Relaxed structures: Sc2HfIr3

In Sc2HfIr3, a fraction x of the Hf atoms was replaced by Ti. Every composition used one cell of 12 atoms with 2 of these sites, and the atoms and the lattice relaxed.

Sc2HfIr3 (P2/m), relaxed in r2SCAN (our DFT code):
{"group": "P2/m", "cell": {"a": 4.436, "b": 3.442, "c": 6.999, "beta": 108.45}, "sites": [["Hf", "1a", 0, 0, 0], ["Ir", "1e", 0.5, 0.5, 0], ["Ir", "2n", 0.1644, 0.5, 0.3288], ["Sc", "2m", 0.3313, 0, 0.6627]]}

Sc2HfIr3 (P2/m), relaxed in PBEsol (our DFT code):
{"group": "P2/m", "cell": {"a": 4.407, "b": 3.416, "c": 6.951, "beta": 108.44}, "sites": [["Hf", "1a", 0, 0, 0], ["Ir", "1e", 0.5, 0.5, 0], ["Ir", "2n", 0.1649, 0.5, 0.3298], ["Sc", "2m", 0.3314, 0, 0.6628]]}

Sc2HfIr3 (P2/m), relaxed in SG4 (VASP):
{"group": "P2/m", "cell": {"a": 4.407, "b": 3.417, "c": 6.952, "beta": 108.44}, "sites": [["Hf", "1a", 0, 0, 0], ["Ir", "1e", 0.5, 0.5, 0], ["Ir", "2n", 0.1645, 0.5, 0.3291], ["Sc", "2m", 0.3314, 0, 0.6628]]}

Sc2HfIr3 (P2/m), relaxed in HSE06 (our DFT code):
{"group": "P2/m", "cell": {"a": 4.426, "b": 3.442, "c": 6.989, "beta": 108.44}, "sites": [["Hf", "1a", 0, 0, 0], ["Ir", "1e", 0.5, 0.5, 0], ["Ir", "2n", 0.1645, 0.5, 0.3289], ["Sc", "2m", 0.3312, 0, 0.6624]]}

Sc4HfTiIr6 (C2/m), relaxed in PBEsol (our DFT code):
{"group": "C2/m", "cell": {"a": 8.759, "b": 6.76, "c": 6.893, "beta": 108.48}, "sites": [["Hf", "2b", 0, 0.5, 0], ["Ir", "4e", 0.25, 0.25, 0], ["Ir", "8j", 0.0815, 0.2439, 0.3258], ["Sc", "4i", 0.1661, 0.5, 0.664], ["Sc", "4i", 0.1664, 0, 0.6664], ["Ti", "2a", 0, 0, 0]]}

Sc4HfTiIr6 (C2/m), relaxed in SG4 (VASP):
{"group": "C2/m", "cell": {"a": 8.762, "b": 6.761, "c": 6.898, "beta": 108.5}, "sites": [["Hf", "2b", 0, 0.5, 0], ["Ir", "4e", 0.25, 0.25, 0], ["Ir", "8j", 0.0814, 0.2443, 0.3253], ["Sc", "4i", 0.1662, 0.5, 0.6639], ["Sc", "4i", 0.1663, 0, 0.6662], ["Ti", "2a", 0, 0, 0]]}

Sc4HfTiIr6 (C2/m), relaxed in HSE06 (our DFT code):
{"group": "C2/m", "cell": {"a": 8.79, "b": 6.818, "c": 6.922, "beta": 108.5}, "sites": [["Hf", "2b", 0, 0.5, 0], ["Ir", "4e", 0.25, 0.25, 0], ["Ir", "8j", 0.0811, 0.2429, 0.3242], ["Sc", "4i", 0.1658, 0.5, 0.6634], ["Sc", "4i", 0.1665, 0, 0.6661], ["Ti", "2a", 0, 0, 0]]}

Sc2TiIr3 (P2/m), relaxed in r2SCAN (our DFT code):
{"group": "P2/m", "cell": {"a": 4.378, "b": 3.366, "c": 6.887, "beta": 108.52}, "sites": [["Ir", "1e", 0.5, 0.5, 0], ["Ir", "2n", 0.1603, 0.5, 0.3207], ["Sc", "2m", 0.3338, 0, 0.6677], ["Ti", "1a", 0, 0, 0]]}

Sc2TiIr3 (started in P2/m), relaxed in PBEsol (our DFT code):
{"group": "Cmmm", "cell": {"a": 4.35, "b": 12.976, "c": 3.338}, "sites": [["Ir", "2c", 0, 0.5, 0.5], ["Ir", "4j", 0, 0.1607, 0.5], ["Sc", "4i", 0, 0.3339, 0], ["Ti", "2a", 0, 0, 0]]}

Sc2TiIr3 (started in P2/m), relaxed in SG4 (VASP):
{"group": "Cmmm", "cell": {"a": 4.352, "b": 12.986, "c": 3.34}, "sites": [["Ir", "2c", 0, 0.5, 0.5], ["Ir", "4j", 0, 0.1607, 0.5], ["Sc", "4i", 0, 0.3338, 0], ["Ti", "2a", 0, 0, 0]]}

Sc2TiIr3 (started in P2/m), relaxed in HSE06 (our DFT code):
{"group": "Cmmm", "cell": {"a": 4.361, "b": 13.005, "c": 3.375}, "sites": [["Ir", "2c", 0, 0.5, 0.5], ["Ir", "4j", 0, 0.1598, 0.5], ["Sc", "4i", 0, 0.3336, 0], ["Ti", "2a", 0, 0, 0]]}
